Relaxed structures: CoSi

In CoSi, one Co atom in 16 was replaced by Ni, Cu or Pd. All runs used one cell of 32 atoms, in which the atoms and the lattice relaxed.

Ni substituting for Co in CoSi (P213), 1 in 16, relaxed in PBEsol (GPAW):
{"group": "R3", "cell": {"a": 12.445, "c": 7.632}, "sites": [["Co", "9b", 0.0002, 0.4994, 0.6041], ["Co", "9b", 0.0143, 0.1327, 0.1319], ["Co", "9b", 0.0146, 0.6323, 0.133], ["Co", "9b", 0.0348, 0.2137, 0.4657], ["Co", "9b", 0.1815, 0.4663, 0.4653], ["Ni", "3a", 0, 0, 0.6024], ["Si", "3a", 0, 0, 0.9079], ["Si", "9b", 0.0518, 0.3539, 0.6975], ["Si", "9b", 0.0529, 0.8534, 0.6998], ["Si", "9b", 0.1372, 0.1159, 0.361], ["Si", "9b", 0.1455, 0.6975, 0.6978], ["Si", "9b", 0.1669, 0.334, 0.2405]]}

Cu substituting for Co in CoSi (P213), 1 in 16, relaxed in PBEsol (GPAW):
{"group": "R3", "cell": {"a": 12.458, "c": 7.663}, "sites": [["Co", "9b", 0.0005, 0.4986, 0.1042], ["Co", "9b", 0.0148, 0.1338, 0.6319], ["Co", "9b", 0.0152, 0.6328, 0.6341], ["Co", "9b", 0.0353, 0.2119, 0.9666], ["Co", "9b", 0.1829, 0.4671, 0.9651], ["Cu", "3a", 0, 0, 0.0998], ["Si", "3a", 0, 0, 0.4108], ["Si", "9b", 0.0511, 0.3532, 0.1975], ["Si", "9b", 0.0544, 0.8515, 0.2028], ["Si", "9b", 0.1397, 0.1183, 0.8559], ["Si", "9b", 0.1456, 0.6972, 0.1975], ["Si", "9b", 0.1673, 0.3351, 0.7409]]}

Pd substituting for Co in CoSi (P213), 1 in 16, relaxed in PBEsol (GPAW):
{"group": "R3", "cell": {"a": 12.498, "c": 7.686}, "sites": [["Co", "9b", 0.0001, 0.4994, 0.6045], ["Co", "9b", 0.0146, 0.1338, 0.1326], ["Co", "9b", 0.0146, 0.6325, 0.1329], ["Co", "9b", 0.0353, 0.2155, 0.4637], ["Co", "9b", 0.1806, 0.4649, 0.4684], ["Pd", "3a", 0, 0, 0.6029], ["Si", "3a", 0, 0, 0.9166], ["Si", "9b", 0.0511, 0.3537, 0.6979], ["Si", "9b", 0.0569, 0.8508, 0.7011], ["Si", "9b", 0.1399, 0.1191, 0.355], ["Si", "9b", 0.1457, 0.6967, 0.6967], ["Si", "9b", 0.1675, 0.3358, 0.2408]]}
